Crystal record: Hf5RhCo4 (P4/mmm)

The starting structure is a calculated one from the Alexandria database (agm003649741).

The geometry is from r2SCAN (VASP, 450 eV cutoff) under symmetry constraints. Single-point runs followed with RPA@r2SCAN (VASP). Values from PBEsol (Quantum ESPRESSO) and the machine-learned potential MACE-MPA-0 follow a separate relaxation.

Computing times, on virtual CPUs of a shared Intel Xeon server
Method | k-points | One run
r2SCAN (VASP) | 11×11×2 | not given
r2SCAN (GPAW) | 11×11×2 | 3.4 min on 8 CPUs
PBEsol (Quantum ESPRESSO) | 11×11×2 | not given
r2SCAN-L (VASP) | 11×11×2 | not given
SCAN (VASP) | 11×11×2 | not given
RPA@r2SCAN (VASP) | n/a | not given
MACE-MPA-0 | n/a | under 1 s on 1 CPU
PBEsol+DMFT (w2dynamics) | 12×12×2 | not given
One run is the wall time to compute the 10-atom cell from scratch, at fixed geometry with those k-points, plus any analysis of its bands, orbitals and charges, which differs between methods. The RPA's time for a cell covers about twenty starts of its program, on the primitive cell and several k-meshes, which count as one run. DMFT's k-points and times are for primitive cells, which can have fewer atoms, and one run covers its bands and all the iterations of its loop.

The properties listed below are for a state with no moment on Co. The RPA's numerical error is about 5 meV per atom in a crystal with a clear gap and 15 in one without, or at times three times that, so it doesn't resolve smaller differences. Its formation energies count from magnetic elements whose own energies can be 0.1 to 0.2 eV per atom off. The density of states is a broadened average over interpolated bands, and can be 20% or more from the value at the Fermi level itself.

The crystal is tetragonal (P4/mmm). Its primitive cell in fractional coordinates:
a, b, c = 3.126, 3.126, 15.95 Å; α, β, γ = 90°, 90°, 90°
Co 0.5 0.5 0.0963
Co 0.5 0.5 0.9037
Co 0.5 0.5 0.2914
Co 0.5 0.5 0.7086
Rh 0.5 0.5 0.5
Hf 0 0 0
Hf 0 0 0.1947
Hf 0 0 0.8053
Hf 0 0 0.3908
Hf 0 0 0.6092

At 0 K, MACE-MPA-0 finds no imaginary vibration in a supercell of 40 atoms.

Method | Formation energy (eV/atom) | Volume per atom (Å³) | Bulk modulus (GPa) | Density of states at E_F (states/eV per atom)
r2SCAN | −0.408 | 15.58 | n/a | 0.98
PBEsol | −0.466 | 15.33 | n/a | 0.99
RPA@r2SCAN | −0.424 | n/a | n/a | n/a
MACE-MPA-0 | −0.485 | 15.99 | 148 | n/a

It has no band gap in r2SCAN, and the states at the Fermi level are mainly Co d and Hf d. Dynamical mean-field theory (PBEsol+DMFT in w2dynamics; U = 7.3 eV and J = 0.88 eV on Co d; U = 4.5 eV and J = 0.67 eV on Rh d) describes the paramagnet at 600 K. Such results depend on U and J. The paramagnet is a Fermi liquid. It has a mass enhancement of 1.5 and no large unscreened d moment.